Relaxed structures: ZrZn2Ga

In ZrZn2Ga, every Ga atom was replaced by Al or In. Each began in the structure of ZrZn2Ga, and the atoms and the lattice relaxed within its symmetry.

ZrZn2Ga (P4/mmm), relaxed in revPBE (GPAW):
{"group": "P4/mmm", "cell": {"a": 4.04, "c": 4.188}, "sites": [["Ga", "1a", 0, 0, 0], ["Zn", "2e", 0, 0.5, 0.5], ["Zr", "1c", 0.5, 0.5, 0]]}

ZrZn2Ga (P4/mmm), relaxed in PBE (CP2K):
{"group": "P4/mmm", "cell": {"a": 4.02, "c": 4.17}, "sites": [["Ga", "1a", 0, 0, 0], ["Zn", "2e", 0, 0.5, 0.5], ["Zr", "1c", 0.5, 0.5, 0]]}

ZrZn2Al (P4/mmm), relaxed in revPBE (GPAW):
{"group": "P4/mmm", "cell": {"a": 4.069, "c": 4.14}, "sites": [["Al", "1a", 0, 0, 0], ["Zn", "2e", 0, 0.5, 0.5], ["Zr", "1c", 0.5, 0.5, 0]]}

ZrZn2Al (P4/mmm), relaxed in PBE (CP2K):
{"group": "P4/mmm", "cell": {"a": 4.048, "c": 4.124}, "sites": [["Al", "1a", 0, 0, 0], ["Zn", "2e", 0, 0.5, 0.5], ["Zr", "1c", 0.5, 0.5, 0]]}

ZrZn2In (P4/mmm), relaxed in revPBE (GPAW):
{"group": "P4/mmm", "cell": {"a": 4.247, "c": 4.176}, "sites": [["In", "1a", 0, 0, 0], ["Zn", "2e", 0, 0.5, 0.5], ["Zr", "1c", 0.5, 0.5, 0]]}

ZrZn2In (P4/mmm), relaxed in PBE (CP2K):
{"group": "P4/mmm", "cell": {"a": 4.236, "c": 4.155}, "sites": [["In", "1a", 0, 0, 0], ["Zn", "2e", 0, 0.5, 0.5], ["Zr", "1c", 0.5, 0.5, 0]]}

ZrZn2Al (P4/mmm), held on the lattice of ZrZn2Ga, relaxed in PBEsol (VASP):
{"group": "P4/mmm", "cell": {"a": 3.963, "c": 4.09}, "sites": [["Al", "1a", 0, 0, 0], ["Zn", "2e", 0, 0.5, 0.5], ["Zr", "1c", 0.5, 0.5, 0]]}

ZrZn2Al (P4/mmm), held on the lattice of ZrZn2Ga, relaxed in revPBE (GPAW):
{"group": "P4/mmm", "cell": {"a": 4.04, "c": 4.188}, "sites": [["Al", "1a", 0, 0, 0], ["Zn", "2e", 0, 0.5, 0.5], ["Zr", "1c", 0.5, 0.5, 0]]}

ZrZn2Al (P4/mmm), held on the lattice of ZrZn2Ga, relaxed in PBE (CP2K):
{"group": "P4/mmm", "cell": {"a": 4.02, "c": 4.171}, "sites": [["Al", "1a", 0, 0, 0], ["Zn", "2e", 0, 0.5, 0.5], ["Zr", "1c", 0.5, 0.5, 0]]}
